Relaxed structures: Sn3Ge12Si

In Sn3Ge12Si, every Sn atom was replaced by C or Pb. Each began in the structure of Sn3Ge12Si, and the atoms and the lattice relaxed within its symmetry.

C3Ge12Si (R3m), relaxed in PBEsol:
{"group": "R3m", "cell": {"a": 3.709, "c": 73.738}, "sites": [["C", "3a", 0, 0, 0.1204], ["C", "3a", 0, 0, 0.6594], ["C", "3a", 0, 0, 0.7524], ["Ge", "3a", 0, 0, 0.0317], ["Ge", "3a", 0, 0, 0.1472], ["Ge", "3a", 0, 0, 0.2528], ["Ge", "3a", 0, 0, 0.2855], ["Ge", "3a", 0, 0, 0.3782], ["Ge", "3a", 0, 0, 0.4113], ["Ge", "3a", 0, 0, 0.494], ["Ge", "3a", 0, 0, 0.5267], ["Ge", "3a", 0, 0, 0.6322], ["Ge", "3a", 0, 0, 0.7791], ["Ge", "3a", 0, 0, 0.8734], ["Ge", "3a", 0, 0, 0.9062], ["Si", "3a", 0, 0, 0.9994]]}

Pb3Ge12Si (R3m), relaxed in PBEsol:
{"group": "R3m", "cell": {"a": 4.162, "c": 82.508}, "sites": [["Ge", "3a", 0, 0, 0.0294], ["Ge", "3a", 0, 0, 0.1617], ["Ge", "3a", 0, 0, 0.2491], ["Ge", "3a", 0, 0, 0.2791], ["Ge", "3a", 0, 0, 0.372], ["Ge", "3a", 0, 0, 0.4017], ["Ge", "3a", 0, 0, 0.5042], ["Ge", "3a", 0, 0, 0.5342], ["Ge", "3a", 0, 0, 0.6216], ["Ge", "3a", 0, 0, 0.7814], ["Ge", "3a", 0, 0, 0.8767], ["Ge", "3a", 0, 0, 0.9066], ["Pb", "3a", 0, 0, 0.1285], ["Pb", "3a", 0, 0, 0.6546], ["Pb", "3a", 0, 0, 0.7488], ["Si", "3a", 0, 0, 0.0004]]}
